Pb2AsI (R3m)

This crystal was derived from Ca2AsI (R3m) by replacing Ca by Pb.

How was it computed?
The geometry is from r2SCAN (VASP, 520 eV cutoff) under symmetry constraints. Values from PBEsol (VASP) and the machine-learned potential MACE-MPA-0 follow a separate relaxation.

Computing times, on virtual CPUs of a shared Intel Xeon server
Method | k-points | One run
r2SCAN (VASP) | 9×9×9 | not given
r2SCAN (GPAW) | 9×9×9 | 5.4 min on 8 CPUs
PBEsol (VASP) | 9×9×9 | not given
MS2 (GPAW) | 9×9×9 | 7 min on 6 CPUs
HSE06 (VASP) | 8×8×8 | not given
MACE-MPA-0 | n/a | under 1 s on 1 CPU
One run is the wall time to compute the 4-atom cell from scratch, at fixed geometry with those k-points, plus any analysis of its bands, orbitals and charges, which differs between methods. HSE06 (VASP) takes its exact exchange from every second k-point along each axis.

The formation energy's elemental references include the I2 molecule. The density of states is a broadened average over interpolated bands, and can be 20% or more from the value at the Fermi level itself.

What does the calculation predict?
Formation energy (eV/atom): r2SCAN gives −0.429, PBEsol gives −0.322, MACE-MPA-0 gives −0.337
Volume per atom (Å³): r2SCAN gives 33.90, PBEsol gives 32.23, MACE-MPA-0 gives 34.72
Bulk modulus (GPa): MACE-MPA-0 gives 28
Density of states at E_F (states/eV per atom): r2SCAN gives 0.03, PBEsol gives 0.07
Highest phonon at Γ (cm⁻¹): PBEsol gives 144, MACE-MPA-0 gives 134

It has no band gap in r2SCAN.

What is known of its stability?
At 0 K, PBEsol finds no imaginary vibration at the zone centre.

Where are the atoms?
The crystal is trigonal (R3m). Its primitive cell in POSCAR format:
Pb2AsI
1.0
2.1881 3.7898 0
-2.1881 3.7898 0
0 -2.5266 8.1763
Pb As I
2 1 1
Direct
0.9964 0.9964 0.9893
0.7926 0.7926 0.3777
0.3973 0.3973 0.1918
0.5728 0.5728 0.7183